Relaxed structures: NiGa2S4

One point defect at a time was put into NiGa2S4: S vacancy (4-fold site); Ga vacancy; Ga interstitial. The perfect cell has 28 atoms. Its lattice was held, and the atoms relaxed.

A neutral S vacancy (4-fold site) in NiGa2S4 (C2/m), 28-atom cell, spin-polarized, relaxed in rev-vdW-DF2 (VASP):
27
Lattice="7.2264 0 0 3.6132 -6.2713 -0.0113 -3.6132 -0.0217 -12.0141" pbc="T T T"
S 3.613 -4.26 -10.328
S 0 -4.193 -10.33
S -1.75 -1.017 -10.32
S 1.75 -1.017 -10.32
Ga 3.613 -2.106 -9.442
Ga 1.782 -5.221 -9.213
Ga 5.444 -5.221 -9.213
Ga 0 -2.132 -9.217
S 3.613 -2.104 -7.255
S 1.707 -5.183 -6.917
S 5.519 -5.183 -6.917
S 0 -2.208 -6.92
Ni 3.613 -6.281 -5.853
Ni 1.851 -3.12 -5.93
Ni 5.375 -3.12 -5.93
Ni 3.613 -0.075 -5.93
S 3.613 -4.098 -4.856
S 1.886 -1.105 -4.846
S 5.341 -1.105 -4.846
Ga 7.226 -4.187 -3.973
Ga 3.613 -4.215 -2.553
Ga 1.785 -1.039 -2.541
Ga 5.442 -1.039 -2.541
S 5.586 -5.139 -1.931
S 8.867 -5.139 -1.931
S 7.226 -2.282 -1.907
S 3.613 -2.104 -1.542

A neutral Ga vacancy in NiGa2S4 (C2/m), 28-atom cell, spin-polarized, relaxed in rev-vdW-DF2 (VASP) (doubtful):
27
Lattice="7.2264 0 0 3.6132 -6.2713 -0.0113 -3.6132 -0.0217 -12.0141" pbc="T T T"
S 1.807 -1.054 -10.393
S 0.165 -4.286 -10.127
S 3.448 -4.286 -10.127
S -1.807 -0.875 -10.139
Ga 5.42 -5.156 -9.527
Ga -0.071 -2.144 -9.524
Ga 3.684 -2.144 -9.524
S 5.42 -5.266 -7.164
S 1.807 -5.238 -7.233
S 0.027 -2.084 -7.16
S 3.587 -2.084 -7.16
Ni 3.562 -6.252 -6.061
Ni 7.277 -6.252 -6.061
Ni 1.807 -3.206 -6.058
Ni 5.42 -3.146 -6.122
S 3.6 -4.2 -4.917
S 7.239 -4.2 -4.917
S 1.807 -1.056 -4.909
S 5.42 -1.042 -4.909
Ga 3.601 -4.198 -2.64
Ga 7.239 -4.198 -2.64
Ga 1.807 -1.048 -2.644
Ga 5.42 -1.034 -2.632
S 5.42 -5.235 -1.6
S 9.033 -5.234 -1.562
S 3.612 -2.102 -1.602
S 7.227 -2.102 -1.602
